Relaxed structures: InSb

The outermost plane of Sb on both faces of a (110) film of InSb was replaced by N, P or As. The film has 8 atoms in its cell. They relaxed, at the in-plane lattice that an earlier step gave it.

A (110) film of InSb, about 9 Å thick, with N for the outermost Sb, relaxed in PBE (GPAW):
8
Lattice="6.6282 0 0 0 4.6869 0 0 0 20.6686" pbc="T T F"
In 4.079 2.343 7.614
N 4.572 0 7.813
In 6.368 0 8.981
Sb 1.551 2.343 9.101
Sb 4.865 0 11.567
In 3.054 2.343 11.687
N 1.258 2.343 12.855
In 0.765 0 13.055
